Computed properties of Nb4Cu3Rh (Pmmm)

This crystal was derived from Nb4Ir3Rh (Pmmm) by replacing Ir by Cu.

Structure relaxed by r2SCAN in our DFT code. Relaxed separately: the hybrid HSE06 (our DFT code), PBEsol (our DFT code) and the machine-learned potential PET-OMat-S.

Computing times, on virtual CPUs of a shared AMD EPYC server
Method | k-points | One run
r2SCAN (our DFT code) | 9×9×5 | 60 s on 1 CPU
r2SCAN (VASP) | 9×9×5 | not given
PBEsol (our DFT code) | 9×9×5 | 44 s on 1 CPU
r2SCAN+rVV10 (our DFT code) | 9×9×5 | 40 s on 1 CPU
SCAN+rVV10 (VASP) | 9×9×5 | not given
HSE06 (our DFT code) | 7×7×4 | 57 s on 4 CPUs
PET-OMat-S | n/a | under 1 s on 1 CPU
One run is the wall time to compute the 8-atom cell from scratch, at fixed geometry with those k-points, plus any analysis of its bands, orbitals and charges, which differs between methods.

HSE06 tends to make a metal's bands too wide and its moments too large, so a GGA is often nearer to measurement. The density of states is a broadened average over interpolated bands, and can be 20% or more from the value at the Fermi level itself.

The crystal is orthorhombic (Pmmm). Its primitive cell in JSON:
{"lattice_angstrom": [[3.9482, 0.0, 0.0], [0.0, 3.8743, 0.0], [0.0, 0.0, 7.8261]], "species": ["Nb", "Nb", "Nb", "Nb", "Rh", "Cu", "Cu", "Cu"], "fractional": [[0.0, 0.0, 0.0], [0.0, 0.0, 0.5], [0.0, 0.5, 0.2506], [0.0, 0.5, 0.7494], [0.5, 0.5, 0.0], [0.5, 0.5, 0.5], [0.5, 0.0, 0.2528], [0.5, 0.0, 0.7472]]}

At 0 K, PBEsol finds no imaginary vibration at the zone centre.

Formation energy (eV/atom): r2SCAN gives −0.073, HSE06 gives −0.046, PBEsol gives −0.071, PET-OMat-S gives −0.041
Volume per atom (Å³): r2SCAN gives 14.96, HSE06 gives 14.96, PBEsol gives 14.66, PET-OMat-S gives 15.37
Bulk modulus (GPa): PBEsol gives 196, PET-OMat-S gives 170
Density of states at E_F (states/eV per atom): r2SCAN gives 0.75, HSE06 gives 0.62, PBEsol gives 0.76
Shear modulus (GPa): PBEsol gives 62, PET-OMat-S gives 53
Debye temperature from elasticity (K): PBEsol gives 351, PET-OMat-S gives 329
Highest phonon at Γ (cm⁻¹): PBEsol gives 263, PET-OMat-S gives 246

It has no band gap in r2SCAN. It has none in HSE06 either.